Relaxed structures: PrOF

In PrOF, every Pr atom was replaced by Y, La or Nd. Each began in the structure of PrOF, and the atoms and the lattice relaxed within its symmetry.

PrOF (P4/nmm), spin-polarized, relaxed in r2SCAN:
{"group": "P4/nmm", "origin": 2, "cell": {"a": 3.544, "c": 6.358}, "sites": [["F", "2a", 0.25, 0.75, 0], ["O", "2c", 0.25, 0.25, 0.361], ["Pr", "2c", 0.25, 0.25, 0.7318]]}

YOF (P4/nmm), relaxed in HSE06:
{"group": "P4/nmm", "origin": 2, "cell": {"a": 3.397, "c": 6.035}, "sites": [["F", "2a", 0.25, 0.75, 0], ["O", "2c", 0.25, 0.25, 0.3616], ["Y", "2c", 0.25, 0.25, 0.7315]]}

LaOF (P4/nmm), unstable to distortion according to a learned potential, relaxed in PBEsol:
{"group": "P4/nmm", "origin": 2, "cell": {"a": 3.612, "c": 6.377}, "sites": [["F", "2a", 0.25, 0.75, 0], ["La", "2c", 0.25, 0.25, 0.731], ["O", "2c", 0.25, 0.25, 0.3637]]}

LaOF (P4/nmm), unstable to distortion according to a learned potential, relaxed in r2SCAN:
{"group": "P4/nmm", "origin": 2, "cell": {"a": 3.645, "c": 6.423}, "sites": [["F", "2a", 0.25, 0.75, 0], ["La", "2c", 0.25, 0.25, 0.731], ["O", "2c", 0.25, 0.25, 0.3641]]}

LaOF (P4/nmm), unstable to distortion according to a learned potential, relaxed in HSE06:
{"group": "P4/nmm", "origin": 2, "cell": {"a": 3.641, "c": 6.404}, "sites": [["F", "2a", 0.25, 0.75, 0], ["La", "2c", 0.25, 0.25, 0.7306], ["O", "2c", 0.25, 0.25, 0.3648]]}

NdOF (P4/nmm), spin-polarized, relaxed in PBEsol:
{"group": "P4/nmm", "origin": 2, "cell": {"a": 3.507, "c": 6.209}, "sites": [["F", "2a", 0.25, 0.75, 0], ["Nd", "2c", 0.25, 0.25, 0.7299], ["O", "2c", 0.25, 0.25, 0.3636]]}

NdOF (P4/nmm), spin-polarized, relaxed in r2SCAN:
{"group": "P4/nmm", "origin": 2, "cell": {"a": 3.545, "c": 6.257}, "sites": [["F", "2a", 0.25, 0.75, 0], ["Nd", "2c", 0.25, 0.25, 0.7307], ["O", "2c", 0.25, 0.25, 0.3634]]}

NdOF (P4/nmm), spin-polarized, relaxed in HSE06:
{"group": "P4/nmm", "origin": 2, "cell": {"a": 3.546, "c": 6.246}, "sites": [["F", "2a", 0.25, 0.75, 0], ["Nd", "2c", 0.25, 0.25, 0.7304], ["O", "2c", 0.25, 0.25, 0.364]]}

LaOF (P4/nmm), held on the lattice of PrOF, relaxed in PBEsol:
{"group": "P4/nmm", "origin": 2, "cell": {"a": 3.507, "c": 6.261}, "sites": [["F", "2a", 0.25, 0.75, 0], ["La", "2c", 0.25, 0.25, 0.7313], ["O", "2c", 0.25, 0.25, 0.3599]]}

LaOF (P4/nmm), held on the lattice of PrOF, relaxed in r2SCAN:
{"group": "P4/nmm", "origin": 2, "cell": {"a": 3.543, "c": 6.36}, "sites": [["F", "2a", 0.25, 0.75, 0], ["La", "2c", 0.25, 0.25, 0.7314], ["O", "2c", 0.25, 0.25, 0.3609]]}

LaOF (P4/nmm), held on the lattice of PrOF, relaxed in HSE06:
{"group": "P4/nmm", "origin": 2, "cell": {"a": 3.555, "c": 6.33}, "sites": [["F", "2a", 0.25, 0.75, 0], ["La", "2c", 0.25, 0.25, 0.7311], ["O", "2c", 0.25, 0.25, 0.3616]]}
